Ta2RuCo3Ni2 (Cmmm)

Ta2RuCo3Ni2 was modelled from Ta2RuCo5 (Cmmm; itself made from TaCo3 by substitution) by replacing 40% of the Co by Ni in an ordered pattern.

How was it computed?
Our DFT code relaxed the cell in r2SCAN, with our DFT code's soft PAW datasets, plane waves to 500 eV, Gaussian smearing of 0.1 eV. That geometry also served for PBEsol+SOC (VASP). A copy was also relaxed with PBEsol (our DFT code).

Computing times, on virtual CPUs of a shared AMD EPYC server
Method | k-points | One run
r2SCAN (our DFT code) | 7×7×10 | 2.9 min on 1 CPU
PBEsol (our DFT code) | 7×7×10 | 1.7 min on 1 CPU
PBEsol+SOC (VASP) | 7×7×10 | not given
r2SCAN+rVV10 (our DFT code) | 7×7×10 | 1.9 min on 1 CPU
One run is the wall time to compute the 8-atom cell from scratch, at fixed geometry with those k-points, plus any analysis of its bands, orbitals and charges, which differs between methods.

r2SCAN tends to overstate a metal's moments. The spins were started parallel, and another order may lie lower.

Where are the atoms?
The crystal is orthorhombic (Cmmm). Its primitive cell in fractional coordinates:
a, b, c = 5.219, 5.219, 3.66 Å; α, β, γ = 90°, 90°, 89.55°
Co 0 0 0.5
Co 0.2424 0.2424 0
Co 0.7576 0.7576 0
Ni 0.5 0 0.5
Ni 0 0.5 0.5
Ru 0.5 0.5 0.5
Ta 0.2482 0.7518 0
Ta 0.7518 0.2482 0

What does the calculation predict?
Property | Method and value
Formation energy (eV/atom) | r2SCAN gives −0.225, PBEsol gives −0.291
Spin moment per atom (μB) | r2SCAN gives 0.33, PBEsol gives 0.23, PBEsol+SOC gives 0.26
Volume per atom (Å³) | r2SCAN gives 12.46, PBEsol gives 12.20
Bulk modulus (GPa) | r2SCAN gives 236, PBEsol gives 261

It has no band gap in r2SCAN.

What is known of its stability?
At 0 K, PBEsol finds no imaginary vibration at the zone centre, though the machine-learned potential SevenNet-l3i5 finds a vibration that is very soft or unstable. Its r2SCAN energy of mixing from Ta2RuCo5 and Ta2RuNi5 in the Cmmm structure is −47 meV/atom.